Relaxed structures: Ni

Films of Ni with (001) faces were cut to different thicknesses. Each has the bulk's composition, and bare surfaces. The in-plane lattice was held at the bulk's, and all atoms relaxed.

The (001) surface of Ni (Fm-3m), 3.5 Å film, spin-polarized, relaxed in PBE (GPAW):
2
Lattice="2.4881 0 0 0 2.4881 0 0 0 14.7588" pbc="T T F"
Ni 1.244 1.244 6.561
Ni 0 0 8.198

The (001) surface of Ni (Fm-3m), 7.0 Å film, spin-polarized, relaxed in PBE (GPAW):
4
Lattice="2.4881 0 0 0 2.4881 0 0 0 18.2765" pbc="T T F"
Ni 1.244 1.244 6.548
Ni 0 0 8.244
Ni 1.244 1.244 10.032
Ni 0 0 11.729

The (001) surface of Ni (Fm-3m), 8.8 Å film, spin-polarized, relaxed in PBE (GPAW):
5
Lattice="2.4881 0 0 0 2.4881 0 0 0 20.0354" pbc="T T F"
Ni 1.244 1.244 6.549
Ni 0 0 8.242
Ni 1.244 1.244 10.018
Ni 0 0 11.794
Ni 1.244 1.244 13.487
